Relaxed structures: LiFeP

In LiFeP, one Fe atom in 8 was replaced by Mn, Ni or Mo. All runs used one cell of 24 atoms, in which the atoms and the lattice relaxed.

Mn substituting for Fe in LiFeP (P4/nmm), 1 in 8, spin-polarized, relaxed in PBEsol (GPAW):
{"group": "I-4m2", "cell": {"a": 7.3, "c": 11.823}, "sites": [["Fe", "2b", 0, 0, 0.5], ["Fe", "4f", 0, 0.5, 0.0006], ["Fe", "8g", 0.2486, 0.2486, 0], ["Li", "8i", 0, 0.2501, 0.3272], ["Li", "8i", 0, 0.2518, 0.8255], ["Mn", "2a", 0, 0, 0], ["P", "8i", 0, 0.2506, 0.6038], ["P", "8i", 0, 0.2528, 0.1075]]}

Ni substituting for Fe in LiFeP (P4/nmm), 1 in 8, relaxed in PBEsol (GPAW):
{"group": "I-4m2", "cell": {"a": 7.33, "c": 11.689}, "sites": [["Fe", "2b", 0, 0, 0.5], ["Fe", "4f", 0, 0.5, 0.0019], ["Fe", "8g", 0.2474, 0.2474, 0], ["Li", "8i", 0, 0.246, 0.3272], ["Li", "8i", 0, 0.2517, 0.8266], ["Ni", "2a", 0, 0, 0], ["P", "8i", 0, 0.2513, 0.6029], ["P", "8i", 0, 0.2551, 0.106]]}

Mo substituting for Fe in LiFeP (P4/nmm), 1 in 8, spin-polarized, relaxed in PBEsol (GPAW):
{"group": "I-4m2", "cell": {"a": 7.342, "c": 11.963}, "sites": [["Fe", "2b", 0, 0, 0.5], ["Fe", "4f", 0, 0.5, 0.501], ["Fe", "8g", 0.2498, 0.2498, 0], ["Li", "8i", 0, 0.2493, 0.3279], ["Li", "8i", 0, 0.2579, 0.8225], ["Mo", "2a", 0, 0, 0], ["P", "8i", 0, 0.2497, 0.603], ["P", "8i", 0, 0.2639, 0.1123]]}
